Crystal record: Ca6PdAu5 (Cmmm)

The starting structure is a calculated one from the Alexandria database (agm006105691).

Structure relaxed by r2SCAN in our DFT code. Also run on that structure: the hybrid HSE06 (our DFT code). Relaxed separately: PBEsol (our DFT code) and the machine-learned potential SevenNet-0.

Computing times, on virtual CPUs of a shared AMD EPYC server
Method | k-points | One run
r2SCAN (our DFT code) | 7×7×5 | 2.8 min on 1 CPU
r2SCAN (VASP) | 7×7×5 | not given
PBEsol (our DFT code) | 7×7×5 | 73 s on 1 CPU
r2SCAN+SOC (our DFT code) | 7×7×5 | 1.8 min on 4 CPUs
TM (VASP) | 7×7×5 | not given
HISS (our DFT code) | 7×7×5 | 51 s on 16 CPUs
HSE06 (our DFT code) | 7×7×5 | 51 s on 16 CPUs
SevenNet-0 | n/a | under 1 s on 1 CPU
One run is the wall time to compute the 12-atom cell from scratch, at fixed geometry with those k-points, plus any analysis of its bands, orbitals and charges, which differs between methods.

HSE06 tends to make a metal's bands too wide and its moments too large, so a GGA is often nearer to measurement. The density of states is a broadened average over interpolated bands, and can be 20% or more from the value at the Fermi level itself.

data_Ca6PdAu5
_symmetry_space_group_name_H-M 'Cmmm'
_symmetry_Int_Tables_number 65
_cell_length_a 5.078
_cell_length_b 15.231
_cell_length_c 7.178
_cell_angle_alpha 90
_cell_angle_beta 90
_cell_angle_gamma 90
loop_
_atom_site_label
_atom_site_fract_x
_atom_site_fract_y
_atom_site_fract_z
Ca1 0 0 0.2485
Ca2 0 0.3346 0.2485
Pd1 0 0.5 0
Au1 0 0.5 0.5
Au2 0 0.1641 0
Au3 0 0.1681 0.5

At 0 K, PBEsol finds no imaginary vibration at the zone centre.

Property | Method and value
Formation energy (eV/atom) | r2SCAN gives −0.797, PBEsol gives −0.730, SevenNet-0 gives −0.805
Volume per atom (Å³) | r2SCAN gives 23.13, PBEsol gives 22.43, SevenNet-0 gives 24.14
Bulk modulus (GPa) | PBEsol gives 58, SevenNet-0 gives 49
Density of states within 0.4 eV of E_F (states/eV per atom) | r2SCAN gives 0.55, HSE06 gives 0.49, PBEsol gives 0.55
Shear modulus (GPa) | PBEsol gives 24, SevenNet-0 gives 17
Debye temperature from elasticity (K) | PBEsol gives 203, SevenNet-0 gives 172
Highest phonon at Γ (cm⁻¹) | PBEsol gives 215, SevenNet-0 gives 178

It has no band gap in r2SCAN. It has none in HISS or HSE06 either.